Crystal record: Al8Se7S (Pm)

This crystal was built from In8Se7S (Pm; itself made from InSe by substitution) by replacing In by Al.

VASP relaxed the cell in r2SCAN+D3(BJ), with PBE PAW potentials (Al, S, Se), a 450 eV cutoff, Gaussian smearing of 0.02 eV. That geometry also served for the hybrid HSE06@PBE (GPAW). A copy was also relaxed with rev-vdW-DF2 (VASP).

Computing times, on virtual CPUs of a shared Intel Xeon server
Method | k-points | One run
r2SCAN+D3(BJ) (VASP) | 4×7×2 | not given
r2SCAN+D3(BJ) (GPAW) | 4×7×2 | 10 min on 8 CPUs
rev-vdW-DF2 (VASP) | 4×7×2 | not given
r2SCAN+D4 (VASP) | 4×7×2 | not given
HSE06@PBE (GPAW) | 2×4×1 | 2.2 min on 2 CPUs
One run is the wall time to compute the 16-atom cell from scratch, at fixed geometry with those k-points, plus any analysis of its bands, orbitals and charges, which differs between methods.

The formation energy's elemental references include the S8 molecule.

Monoclinic, Pm (No. 6), with a = 6.435 Å, b = 3.717 Å, c = 16.500 Å, β = 97.4°
S 1b (0.409, 1/2, 0.7255)
Se 1a (0.312, 0, 0.9338), 1a (0.411, 0, 0.2322), 1a (0.812, 0, 0.4385), 1a (0.911, 0, 0.7342), 1b (0.313, 1/2, 0.4368), 1b (0.811, 1/2, 0.9344), 1b (0.910, 1/2, 0.2319)
Al 1a (0.054, 0, 0.1617), 1a (0.002, 0, 0.0045), 1a (0.549, 0, 0.6654), 1a (0.501, 0, 0.5081), 1b (0.062, 1/2, 0.6650), 1b (0.004, 1/2, 0.5080), 1b (0.553, 1/2, 0.1617), 1b (0.501, 1/2, 0.0045)

At 0 K, the machine-learned potential PET-OMAD-S+D3(BJ) finds no imaginary vibration in a supercell of 64 atoms.

Property | r2SCAN+D3(BJ) | HSE06@PBE | rev-vdW-DF2
Band gap (eV) | 1.51 | 1.88 | 1.15
Formation energy (eV/atom) | −0.840 | n/a | −0.768
Volume per atom (Å³) | 24.46 | n/a | 24.66
Harmonic-mean hole mass (m_e) | 0.52 | n/a | n/a

In r2SCAN+D3(BJ) the gap is nearly direct; the valence edge is mainly Se p.